Relaxed structures: Li2NbBiO6

The Li and Bi atoms of Li2NbBiO6 were arranged in different patterns on the sites that they share. All patterns used one cell of 20 atoms with 6 of these sites, and the atoms and the lattice relaxed.

Li2NbBiO6 (R3), R3 order with 70% unlike pairs, relaxed in PBEsol (VASP):
{"group": "R3", "cell": {"a": 5.346, "c": 14.291}, "sites": [["Bi", "3a", 0, 0, 0.143], ["Li", "3a", 0, 0, 0.3612], ["Li", "3a", 0, 0, 0.6464], ["Nb", "3a", 0, 0, 0.8558], ["O", "9b", 0.0051, 0.288, 0.7526], ["O", "9b", 0.0462, 0.7031, 0.9119]]}

Li2NbBiO6 (R3), R3 order with 60% unlike pairs, relaxed in PBEsol (VASP):
{"group": "R3", "cell": {"a": 5.3, "c": 15.05}, "sites": [["Bi", "3a", 0, 0, 0.6519], ["Li", "3a", 0, 0, 0.1159], ["Li", "3a", 0, 0, 0.4146], ["Nb", "3a", 0, 0, 0.8489], ["O", "9b", 0, 0.2864, 0.7503], ["O", "9b", 0.0236, 0.6843, 0.5727]]}

Li2NbBiO6 (R3), R3 order with 50% unlike pairs, unstable to distortion according to a learned potential, relaxed in PBEsol (VASP):
{"group": "R3", "cell": {"a": 5.385, "c": 30.493}, "sites": [["Bi", "3a", 0, 0, 0.3331], ["Bi", "3a", 0, 0, 0.5881], ["Li", "3a", 0, 0, 0.0532], ["Li", "3a", 0, 0, 0.1435], ["Li", "3a", 0, 0, 0.7184], ["Li", "3a", 0, 0, 0.8054], ["Nb", "3a", 0, 0, 0.4319], ["Nb", "3a", 0, 0, 0.9129], ["O", "9b", 0.002, 0.7086, 0.3763], ["O", "9b", 0.0183, 0.3489, 0.1219], ["O", "9b", 0.0224, 0.3517, 0.6236], ["O", "9b", 0.0517, 0.7064, 0.5493]]}

Li2NbBiO6 (R3), R3 order with 40% unlike pairs, unstable to distortion according to a learned potential, relaxed in PBEsol (VASP):
{"group": "R3", "cell": {"a": 5.365, "c": 28.696}, "sites": [["Bi", "3a", 0, 0, 0.4272], ["Bi", "3a", 0, 0, 0.8393], ["Li", "3a", 0, 0, 0.187], ["Li", "3a", 0, 0, 0.2967], ["Li", "3a", 0, 0, 0.6779], ["Li", "3a", 0, 0, 0.9519], ["Nb", "3a", 0, 0, 0.0708], ["Nb", "3a", 0, 0, 0.5851], ["O", "9b", 0.0048, 0.3122, 0.5357], ["O", "9b", 0.0388, 0.6677, 0.2858], ["O", "9b", 0.0395, 0.3384, 0.0449], ["O", "9b", 0.0426, 0.6834, 0.7882]]}
